Orthorhombic BaCdOTe from first principles

BaCdOTe was modelled from SrZnOTe (Cmcm; itself made from BaZnOS by substitution) by replacing Zn by Cd, then replacing Sr by Ba.

Method
The geometry is from rev-vdW-DF2 (VASP, 520 eV cutoff) under symmetry constraints.

Computing times, on virtual CPUs of a shared server
Method | k-points | One run
rev-vdW-DF2 (VASP) | 9×9×6 | 3.8 min on 12 CPUs
One run is the wall time to compute the 8-atom cell from scratch, at fixed geometry with those k-points, plus any analysis of its bands, orbitals and charges, which differs between methods.

A machine-learned potential finds that this structure, once disturbed, distorts and gains at least 79 meV per atom. Spin-orbit coupling is left out of the properties listed below, though the crystal holds Te.

Properties
Method | Band gap (eV) | Formation energy (eV/atom) | Volume per atom (Å³)
rev-vdW-DF2 | 0.79 | −1.503 | 25.77

In rev-vdW-DF2 the gap is direct; the valence edge is mainly Te p; the conduction edge is mainly Cd s and Te s.

Structure
data_BaCdOTe
_symmetry_space_group_name_H-M 'Cmcm'
_symmetry_Int_Tables_number 63
_cell_length_a 4.38
_cell_length_b 14.634
_cell_length_c 6.433
_cell_angle_alpha 90
_cell_angle_beta 90
_cell_angle_gamma 90
loop_
_atom_site_label
_atom_site_fract_x
_atom_site_fract_y
_atom_site_fract_z
O1 0 0.5 0
Cd1 0 0.3958 0.25
Ba1 0 0.0855 0.25
Te1 0 0.214 0.75

Ba has 4 O at 2.99 Å; Cd has 2 O at 2.22 and 2 Te at 2.72 Å.